Relaxed structures: AgBr

Hydrostatic pressure was applied to AgBr. The atoms and the lattice relaxed at each pressure.

AgBr (Fm-3m), relaxed in PBEsol (VASP):
{"group": "Fm-3m", "cell": {"a": 5.673}, "sites": [["Ag", "4a", 0, 0, 0], ["Br", "4b", 0, 0, 0.5]]}

AgBr (Fm-3m), relaxed in PBE+D3(BJ) (CP2K):
{"group": "Fm-3m", "cell": {"a": 5.767}, "sites": [["Ag", "4a", 0, 0, 0], ["Br", "4b", 0, 0, 0.5]]}

AgBr (Fm-3m), at 2 GPa, relaxed in PBEsol (VASP):
{"group": "Fm-3m", "cell": {"a": 5.609}, "sites": [["Ag", "4a", 0, 0, 0], ["Br", "4b", 0, 0, 0.5]]}

AgBr (Fm-3m), at 2 GPa, relaxed in PBE (GPAW):
{"group": "Fm-3m", "cell": {"a": 5.757}, "sites": [["Ag", "4a", 0, 0, 0], ["Br", "4b", 0, 0, 0.5]]}

AgBr (Fm-3m), at 2 GPa, relaxed in PBE+D3(BJ) (CP2K):
{"group": "Fm-3m", "cell": {"a": 5.689}, "sites": [["Ag", "4a", 0, 0, 0], ["Br", "4b", 0, 0, 0.5]]}

AgBr (Fm-3m), at 4 GPa, relaxed in PBEsol (VASP):
{"group": "Fm-3m", "cell": {"a": 5.553}, "sites": [["Ag", "4a", 0, 0, 0], ["Br", "4b", 0, 0, 0.5]]}

AgBr (Fm-3m), at 4 GPa, relaxed in PBE (GPAW):
{"group": "Fm-3m", "cell": {"a": 5.686}, "sites": [["Ag", "4a", 0, 0, 0], ["Br", "4b", 0, 0, 0.5]]}

AgBr (Fm-3m), at 4 GPa, relaxed in PBE+D3(BJ) (CP2K):
{"group": "Fm-3m", "cell": {"a": 5.624}, "sites": [["Ag", "4a", 0, 0, 0], ["Br", "4b", 0, 0, 0.5]]}

AgBr (Fm-3m), at 6 GPa, relaxed in PBEsol (VASP):
{"group": "Fm-3m", "cell": {"a": 5.506}, "sites": [["Ag", "4a", 0, 0, 0], ["Br", "4b", 0, 0, 0.5]]}

AgBr (Fm-3m), at 6 GPa, relaxed in PBE (GPAW):
{"group": "Fm-3m", "cell": {"a": 5.627}, "sites": [["Ag", "4a", 0, 0, 0], ["Br", "4b", 0, 0, 0.5]]}

AgBr (Fm-3m), at 6 GPa, relaxed in PBE+D3(BJ) (CP2K):
{"group": "Fm-3m", "cell": {"a": 5.57}, "sites": [["Ag", "4a", 0, 0, 0], ["Br", "4b", 0, 0, 0.5]]}

AgBr (Fm-3m), at 8 GPa, relaxed in PBEsol (VASP):
{"group": "Fm-3m", "cell": {"a": 5.463}, "sites": [["Ag", "4a", 0, 0, 0], ["Br", "4b", 0, 0, 0.5]]}

AgBr (Fm-3m), at 8 GPa, relaxed in PBE (GPAW):
{"group": "Fm-3m", "cell": {"a": 5.577}, "sites": [["Ag", "4a", 0, 0, 0], ["Br", "4b", 0, 0, 0.5]]}

AgBr (Fm-3m), at 8 GPa, relaxed in PBE+D3(BJ) (CP2K):
{"group": "Fm-3m", "cell": {"a": 5.523}, "sites": [["Ag", "4a", 0, 0, 0], ["Br", "4b", 0, 0, 0.5]]}
